Relaxed structures: ZnSiP2

The Zn and Si atoms of ZnSiP2 were arranged in different patterns on the sites that they share. All patterns used one cell of 16 atoms with 8 of these sites, and the atoms and the lattice relaxed.

ZnSiP2 (Fdd2), relaxed in PBE (ABINIT):
{"group": "Fdd2", "cell": {"a": 7.669, "b": 7.672, "c": 10.534}, "sites": [["P", "16b", 0.0088, 0.2412, 0.875], ["Si", "8a", 0, 0, 0.75], ["Zn", "8a", 0, 0, 0.25]]}

ZnSiP2 (Pmm2), relaxed in PBE (ABINIT):
{"group": "Pmm2", "cell": {"a": 3.749, "b": 3.751, "c": 5.496}, "sites": [["P", "1b", 0, 0.5, 0.2419], ["P", "1c", 0.5, 0, 0.7582], ["Si", "1d", 0.5, 0.5, 0], ["Zn", "1a", 0, 0, 0.5]]}

ZnSiP2 (Ama2), relaxed in PBE (ABINIT):
{"group": "Ama2", "cell": {"a": 7.66, "b": 7.649, "c": 10.653}, "sites": [["P", "4b", 0.25, 0.0098, 0.6173], ["P", "4b", 0.25, 0.4934, 0.6146], ["P", "8c", 0.0095, 0.2511, 0.8671], ["Si", "4a", 0, 0, 0.484], ["Si", "4b", 0.25, 0.2691, 0.7409], ["Zn", "4a", 0, 0, 0.9968], ["Zn", "4b", 0.25, 0.2373, 0.2427]]}

ZnSiP2 (Pmn21), relaxed in PBE (ABINIT):
{"group": "Pmn2_1", "cell": {"a": 3.81, "b": 7.638, "c": 5.368}, "sites": [["P", "2a", 0, 0.3702, 0.2328], ["P", "2a", 0, 0.8796, 0.265], ["Si", "2a", 0, 0.1251, 0.0191], ["Zn", "2a", 0, 0.6257, 0.9831]]}
